Relaxed structures: TaW2Mo2C5

In TaW2Mo2C5, one W atom in 8 (site 1 of 2) was replaced by V or Nb. All runs used one cell of 40 atoms, in which the atoms and the lattice relaxed.

TaW2Mo2C5 (P3m1), relaxed in PBEsol (Quantum ESPRESSO):
{"group": "P3m1", "cell": {"a": 2.916, "c": 14.149}, "sites": [["C", "1c", "2/3", "1/3", 0.1026], ["C", "1c", "2/3", "1/3", 0.2998], ["C", "1c", "2/3", "1/3", 0.4984], ["C", "1c", "2/3", "1/3", 0.6939], ["C", "1c", "2/3", "1/3", 0.9053], ["Mo", "1a", 0, 0, 0.2007], ["Mo", "1a", 0, 0, 0.5984], ["Ta", "1a", 0, 0, 0.7996], ["W", "1a", 0, 0, 0.0019], ["W", "1a", 0, 0, 0.3995]]}

V substituting for W (site 1 of 2) in TaW2Mo2C5 (P3m1), 1 in 8, relaxed in PBEsol (Quantum ESPRESSO):
{"group": "P3m1", "cell": {"a": 5.823, "c": 14.111}, "sites": [["C", "1b", "1/3", "2/3", 0.0943], ["C", "1b", "1/3", "2/3", 0.3057], ["C", "1b", "1/3", "2/3", 0.5015], ["C", "1b", "1/3", "2/3", 0.7005], ["C", "1b", "1/3", "2/3", 0.8981], ["C", "3d", 0.3309, 0.1654, 0.0938], ["C", "3d", 0.3312, 0.1656, 0.8982], ["C", "3d", 0.333, 0.1665, 0.5016], ["C", "3d", 0.3331, 0.1665, 0.3054], ["C", "3d", 0.3333, 0.1666, 0.7008], ["Mo", "1a", 0, 0, 0.4011], ["Mo", "1a", 0, 0, 0.8017], ["Mo", "3d", 0.5, 0, 0.4013], ["Mo", "3d", 0.5003, 0.0006, 0.8], ["Ta", "1a", 0, 0, 0.1978], ["Ta", "3d", 0.5002, 0.0004, 0.1996], ["V", "1a", 0, 0, 0.9989], ["W", "1a", 0, 0, 0.601], ["W", "3d", 0, 0.5, 0.6009], ["W", "3d", 0.5003, 0.0006, 0.9982]]}

Nb substituting for W (site 1 of 2) in TaW2Mo2C5 (P3m1), 1 in 8, relaxed in PBEsol (Quantum ESPRESSO):
{"group": "P3m1", "cell": {"a": 5.843, "c": 14.157}, "sites": [["C", "1b", "1/3", "2/3", 0.0942], ["C", "1b", "1/3", "2/3", 0.3067], ["C", "1b", "1/3", "2/3", 0.5015], ["C", "1b", "1/3", "2/3", 0.6994], ["C", "1b", "1/3", "2/3", 0.8981], ["C", "3d", 0.3329, 0.1665, 0.5016], ["C", "3d", 0.3338, 0.1669, 0.3062], ["C", "3d", 0.334, 0.167, 0.6999], ["C", "3d", 0.3372, 0.1686, 0.8955], ["C", "3d", 0.3375, 0.1687, 0.0968], ["Mo", "1a", 0, 0, 0.4017], ["Mo", "1a", 0, 0, 0.7991], ["Mo", "3d", 0, 0.5, 0.4017], ["Mo", "3d", 0.5004, 0.0008, 0.799], ["Nb", "1a", 0, 0, 0.9986], ["Ta", "1a", 0, 0, 0.2006], ["Ta", "3d", 0.5002, 0.0005, 0.2005], ["W", "1a", 0, 0, 0.6005], ["W", "3d", 0.0002, 0.5001, 0.6004], ["W", "3d", 0.5002, 0.0005, 0.9983]]}
